Cubic Cs4BrCl3 from first principles

Cs4BrCl3 was modelled from CsBr (Pm-3m) by replacing 75% of the Br by Cl in an ordered pattern.

We optimised the atoms and lattice with plane-wave PBEsol in VASP, keeping the symmetry. We then ran the hybrid HSE06@PBE (GPAW) on the result.

Computing times, on virtual CPUs of a shared server
Method | k-points | One run
PBEsol (VASP) | 4×4×4 | not given
HSE06@PBE (GPAW) | 2×2×2 | 57 s on 2 CPUs
One run is the wall time to compute the 8-atom cell from scratch, at fixed geometry with those k-points, plus any analysis of its bands, orbitals and charges, which differs between methods.

The formation energy's elemental references include the Br2 molecule.

{"space_group": "Im-3m (No. 229)", "abc_angstrom": [8.24, 8.24, 8.24], "angles": [90, 90, 90], "sites": [["Cl", "6b", 0, 0, 0.5], ["Br", "2a", 0, 0, 0], ["Cs", "8c", 0.25, 0.25, 0.25]]}

Band gap (eV): PBEsol gives 4.92, HSE06@PBE gives 6.31
Formation energy (eV/atom): PBEsol gives −1.966
Volume per atom (Å³): PBEsol gives 34.97
Mean static permittivity: PBEsol gives 8.7
Bulk modulus (GPa): PBEsol gives 18
Harmonic-mean electron mass (m_e): PBEsol gives 0.324
Harmonic-mean hole mass (m_e): PBEsol gives 1.08
Long-wavelength refractive index: PBEsol gives 1.74
Shear modulus (GPa): PBEsol gives 11
Debye temperature from elasticity (K): PBEsol gives 159

In PBEsol the gap is direct in this ordered cell; the valence edge is mainly Br p and Cl p; the conduction edge is mainly Cs s and Cl s.

At 0 K, PBEsol finds no imaginary vibration at the zone centre. Its PBEsol energy of mixing from CsBr and CsCl in the Pm-3m structure is +6 meV/atom.